Relaxed structures: K2SrZn2S4

Films of K2SrZn2S4 with (010) faces were cut to different thicknesses. Each has the bulk's composition, and bare surfaces. Indices refer to the conventional cell of the ordered crystal (C2/m). The in-plane lattice was held at the bulk's, and all atoms relaxed.

K2SrZn2S4 (C2/m), relaxed in r2SCAN+D3(BJ)-ATM:
{"group": "C2/m", "cell": {"a": 15.58, "b": 4.003, "c": 7.787, "beta": 112.54}, "sites": [["K", "4i", 0.1226, 0, 0.55], ["S", "4i", 0.0264, 0.5, 0.7539], ["S", "4i", 0.212, 0, 0.1654], ["Sr", "2a", 0, 0, 0], ["Zn", "4i", 0.1729, 0.5, 0.9725]]}

The (010) surface of K2SrZn2S4 (C2/m), 4.0 Å film, relaxed in HSE06:
18
Lattice="14.5776 0.0425 0 -0.9203 7.9308 0 0 0 14.9914" pbc="T T F"
S 0.541 2.175 5.495
K 12.146 2.854 5.479
K 1.511 5.119 5.479
S 13.117 5.799 5.495
Zn 2.427 2.092 6.59
Zn 11.23 5.881 6.59
S 3.983 3.736 7.018
S 9.674 4.237 7.018
Sr 0 0 7.204
Sr 6.829 3.987 7.787
S 2.846 0.251 7.974
S 10.812 7.722 7.974
Zn 4.401 1.894 8.401
Zn 9.256 6.079 8.401
K 9.26 1.175 9.512
S 6.288 1.812 9.496
S 7.369 6.161 9.496
K 4.397 6.798 9.512

The (010) surface of K2SrZn2S4 (C2/m), 4.0 Å film, relaxed in PBEsol:
18
Lattice="14.3901 0.0007 0 -0.9307 7.7799 0 0 0 14.9914" pbc="T T F"
S 0.527 2.164 5.509
K 11.955 2.706 5.547
K 1.505 5.074 5.547
S 12.932 5.617 5.509
Zn 2.385 2.061 6.619
Zn 11.075 5.72 6.619
S 3.91 3.701 7.066
S 9.55 4.08 7.066
Sr 0 0 7.202
Sr 6.73 3.89 7.789
S 2.82 0.19 7.925
S 10.64 7.591 7.925
Zn 4.345 1.83 8.372
Zn 9.114 5.951 8.372
K 9.165 1.185 9.445
K 4.294 6.596 9.445
S 6.202 1.726 9.482
S 7.257 6.054 9.482

The (010) surface of K2SrZn2S4 (C2/m), 4.0 Å film, relaxed in r2SCAN:
18
Lattice="14.5134 0.0274 0 -0.9243 7.8785 0 0 0 14.9914" pbc="T T F"
S 0.542 2.189 5.505
K 12.06 2.767 5.505
K 1.529 5.139 5.505
S 13.047 5.717 5.505
Zn 2.407 2.096 6.611
Zn 11.182 5.81 6.611
S 3.938 3.736 7.071
S 9.651 4.17 7.071
Sr 0 0 7.205
Sr 6.795 3.953 7.786
S 2.856 0.217 7.92
S 10.733 7.689 7.92
Zn 4.388 1.857 8.38
Zn 9.201 6.049 8.38
K 9.248 1.214 9.486
S 6.252 1.764 9.486
S 7.337 6.142 9.486
K 4.341 6.692 9.486

The (010) surface of K2SrZn2S4 (C2/m), 4.0 Å film, relaxed in r2SCAN+D3(BJ)-ATM:
18
Lattice="14.5021 -0.0329 0 -0.956 7.7281 0 0 0 14.9914" pbc="T T F"
S 0.544 2.164 5.503
K 12.025 2.576 5.536
K 1.521 5.119 5.536
S 13.002 5.532 5.503
Zn 2.406 2.056 6.603
Zn 11.14 5.639 6.603
S 3.916 3.695 7.109
S 9.63 4 7.109
Sr 0 0 7.226
Sr 6.773 3.848 7.766
S 2.857 0.152 7.883
S 10.689 7.543 7.883
Zn 4.367 1.791 8.389
Zn 9.179 5.904 8.389
K 9.25 1.238 9.455
S 6.229 1.684 9.488
S 7.317 6.011 9.488
K 4.296 6.457 9.455

The (010) surface of K2SrZn2S4 (C2/m), 6.0 Å film, relaxed in HSE06:
27
Lattice="14.5776 0.0425 0 -0.9203 7.9308 0 0 0 16.9828" pbc="T T F"
K 12.252 3.355 4.981
K 1.405 4.618 4.981
S 0.13 2.102 6.327
S 13.527 5.872 6.327
S 3.851 3.446 6.439
S 9.807 4.527 6.439
Sr 6.829 3.987 6.578
Zn 2.276 1.859 6.808
Zn 11.381 6.114 6.808
Sr 0 0 8.491
S 2.998 0.408 8.491
S 6.846 1.975 8.491
Zn 4.637 2.29 8.491
K 12.264 3.161 8.491
K 1.393 4.812 8.491
Zn 9.02 5.683 8.491
S 6.812 5.998 8.491
S 10.659 7.566 8.491
Zn 2.276 1.859 10.174
Zn 11.381 6.114 10.174
Sr 6.829 3.987 10.405
S 3.851 3.446 10.544
S 9.807 4.527 10.544
S 0.13 2.102 10.656
S 13.527 5.872 10.656
K 12.252 3.355 12.002
K 1.405 4.618 12.002

The (010) surface of K2SrZn2S4 (C2/m), 6.0 Å film, relaxed in PBEsol:
27
Lattice="14.3901 0.0007 0 -0.9307 7.7799 0 0 0 16.9828" pbc="T T F"
K 12.072 3.238 5.017
K 1.387 4.543 5.017
S 0.117 2.075 6.355
S 13.342 5.705 6.355
S 3.794 3.404 6.468
S 9.666 4.377 6.468
Sr 6.73 3.89 6.589
Zn 2.24 1.825 6.853
Zn 11.219 5.956 6.853
Sr 0 0 8.491
S 2.978 0.367 8.491
S 6.753 1.892 8.491
Zn 4.568 2.27 8.491
K 12.111 3.075 8.491
K 1.348 4.706 8.491
Zn 8.891 5.511 8.491
S 6.706 5.888 8.491
S 10.482 7.413 8.491
Zn 2.24 1.825 10.129
Zn 11.219 5.956 10.129
Sr 6.73 3.89 10.394
S 3.794 3.404 10.514
S 9.666 4.377 10.514
S 0.117 2.075 10.628
S 13.342 5.705 10.628
K 12.072 3.238 11.966
K 1.387 4.543 11.966

The (010) surface of K2SrZn2S4 (C2/m), 6.0 Å film, relaxed in r2SCAN:
27
Lattice="14.5134 0.0274 0 -0.9243 7.8785 0 0 0 16.9828" pbc="T T F"
K 12.177 3.286 4.996
K 1.412 4.62 4.996
S 0.139 2.1 6.338
S 13.45 5.806 6.338
S 3.835 3.421 6.458
S 9.754 4.485 6.458
Sr 6.795 3.953 6.573
Zn 2.267 1.849 6.836
Zn 11.322 6.057 6.836
Sr 0 0 8.491
S 2.999 0.387 8.491
S 6.823 1.933 8.491
Zn 4.63 2.268 8.491
K 12.211 3.139 8.491
K 1.378 4.767 8.491
Zn 8.959 5.638 8.491
S 6.766 5.973 8.491
S 10.59 7.519 8.491
Zn 2.267 1.849 10.147
Zn 11.322 6.057 10.147
Sr 6.795 3.953 10.41
S 3.835 3.421 10.525
S 9.754 4.485 10.525
S 0.139 2.1 10.645
S 13.45 5.806 10.645
K 12.177 3.286 11.987
K 1.412 4.62 11.987

The (010) surface of K2SrZn2S4 (C2/m), 6.0 Å film, relaxed in r2SCAN+D3(BJ)-ATM:
27
Lattice="14.5021 -0.0329 0 -0.956 7.7281 0 0 0 16.9828" pbc="T T F"
K 12.135 3.101 5.024
K 1.411 4.594 5.024
S 0.149 2.067 6.34
S 13.397 5.628 6.34
S 3.832 3.352 6.46
S 9.714 4.343 6.46
Sr 6.773 3.848 6.571
Zn 2.27 1.781 6.831
Zn 11.276 5.915 6.831
Sr 0 0 8.491
S 2.994 0.318 8.491
S 6.809 1.83 8.491
Zn 4.623 2.19 8.491
K 12.193 3.039 8.491
K 1.353 4.656 8.491
Zn 8.923 5.506 8.491
S 6.737 5.865 8.491
S 10.552 7.377 8.491
Zn 2.27 1.781 10.152
Zn 11.276 5.915 10.152
Sr 6.773 3.848 10.412
S 3.832 3.352 10.523
S 9.714 4.343 10.523
S 0.149 2.067 10.643
S 13.397 5.628 10.643
K 12.135 3.101 11.959
K 1.411 4.594 11.959

The (010) surface of K2SrZn2S4 (C2/m), 8.0 Å film, relaxed in HSE06:
36
Lattice="14.5776 0.0425 0 -0.9203 7.9308 0 0 0 18.9741" pbc="T T F"
S 0.24 2.146 6.24
S 13.418 5.827 6.24
S 3.956 3.71 6.638
S 9.701 4.263 6.638
Zn 2.34 2.076 6.688
Sr 6.829 3.987 6.691
Zn 11.318 5.898 6.688
K 9.237 0.866 7.025
K 4.42 7.107 7.025
K 12.552 3.266 7.99
K 1.105 4.707 7.99
Sr 0 0 8.082
S 3.05 0.501 8.401
S 10.607 7.472 8.401
S 6.767 1.867 8.522
S 6.89 6.106 8.522
Zn 4.55 2.458 8.564
Zn 9.108 5.516 8.564
Zn 2.279 1.529 10.41
Zn 11.378 6.444 10.41
S 0.062 2.119 10.452
S 13.596 5.854 10.452
S 3.778 3.485 10.573
S 9.879 4.488 10.573
Sr 6.829 3.987 10.892
K 8.854 0.763 10.984
K 4.803 7.21 10.984
K 12.169 3.163 11.95
K 1.488 4.81 11.95
Sr 0 0 12.283
S 2.873 0.276 12.336
Zn 4.489 1.911 12.286
Zn 9.168 6.062 12.286
S 10.785 7.697 12.336
S 6.589 1.841 12.734
S 7.068 6.133 12.734

The (010) surface of K2SrZn2S4 (C2/m), 8.0 Å film, relaxed in PBEsol:
36
Lattice="14.3901 0.0007 0 -0.9307 7.7799 0 0 0 18.9741" pbc="T T F"
S 0.19 2.134 6.332
S 13.27 5.646 6.332
S 3.881 3.632 6.647
S 9.579 4.149 6.647
Sr 6.73 3.89 6.673
Zn 2.274 2.019 6.771
Zn 11.185 5.762 6.771
K 9.146 0.808 6.973
K 4.313 6.972 6.973
K 12.351 3.179 8.137
K 1.109 4.602 8.137
Sr 0 0 8.161
S 3.008 0.449 8.449
S 10.452 7.331 8.449
S 6.679 1.781 8.486
Zn 4.487 2.399 8.549
Zn 8.972 5.382 8.549
S 6.78 5.999 8.486
Zn 2.242 1.491 10.425
Zn 11.217 6.289 10.425
S 0.05 2.109 10.488
S 3.722 3.441 10.526
S 9.737 4.34 10.526
S 13.409 5.672 10.488
K 8.769 0.712 10.838
Sr 6.73 3.89 10.813
K 4.69 7.069 10.838
K 11.974 3.083 12.001
K 1.486 4.698 12.001
Zn 4.455 1.872 12.203
Zn 9.004 5.909 12.203
Sr 0 0 12.301
S 2.849 0.259 12.327
S 10.61 7.522 12.327
S 6.54 1.756 12.642
S 6.919 6.025 12.642

The (010) surface of K2SrZn2S4 (C2/m), 8.0 Å film, relaxed in r2SCAN:
36
Lattice="14.5134 0.0274 0 -0.9243 7.8785 0 0 0 18.9741" pbc="T T F"
S 0.209 2.149 6.306
S 13.381 5.757 6.306
S 3.915 3.665 6.626
Sr 6.795 3.953 6.639
S 9.674 4.24 6.626
Zn 2.297 2.056 6.739
Zn 11.292 5.85 6.739
K 9.236 0.845 6.949
K 4.353 7.061 6.949
Sr 0 0 8.149
K 12.469 3.25 8.127
K 1.12 4.656 8.127
S 3.034 0.478 8.444
S 10.555 7.428 8.444
S 6.734 1.826 8.471
Zn 4.532 2.432 8.542
Zn 9.057 5.474 8.542
S 6.855 6.08 8.471
Zn 2.263 1.521 10.432
Zn 11.326 6.385 10.432
S 0.06 2.127 10.503
S 3.76 3.475 10.53
S 9.829 4.431 10.53
S 13.529 5.779 10.503
K 8.839 0.731 10.847
Sr 6.795 3.953 10.825
K 4.75 7.175 10.847
K 12.072 3.135 12.025
K 1.517 4.77 12.025
Zn 4.497 1.897 12.235
Zn 9.092 6.009 12.235
Sr 0 0 12.335
S 2.879 0.287 12.348
S 10.71 7.618 12.348
S 6.586 1.804 12.669
S 7.003 6.102 12.669

The (010) surface of K2SrZn2S4 (C2/m), 8.0 Å film, relaxed in r2SCAN+D3(BJ)-ATM:
36
Lattice="14.5021 -0.0329 0 -0.956 7.7281 0 0 0 18.9741" pbc="T T F"
S 0.192 2.122 6.33
S 13.354 5.573 6.33
S 3.899 3.593 6.615
Sr 6.773 3.848 6.607
S 9.647 4.103 6.615
Zn 2.279 1.995 6.746
Zn 11.267 5.7 6.746
K 9.235 0.798 6.938
K 4.311 6.897 6.938
Sr 0 0 8.188
K 12.429 3.112 8.176
K 1.117 4.583 8.176
S 3.021 0.418 8.459
S 6.706 1.745 8.454
Zn 4.513 2.372 8.537
Zn 9.033 5.323 8.537
S 6.84 5.951 8.454
S 10.525 7.277 8.459
Zn 2.26 1.476 10.438
Zn 11.286 6.219 10.438
S 0.067 2.103 10.521
S 3.752 3.429 10.515
S 9.794 4.266 10.515
S 13.479 5.592 10.521
K 8.846 0.703 10.798
Sr 6.773 3.848 10.786
K 4.7 6.992 10.798
K 12.04 3.017 12.036
K 1.506 4.678 12.036
Zn 4.494 1.852 12.229
Zn 9.052 5.843 12.229
Sr 0 0 12.367
S 2.874 0.255 12.359
S 10.672 7.44 12.359
S 6.581 1.726 12.645
S 6.965 5.97 12.645
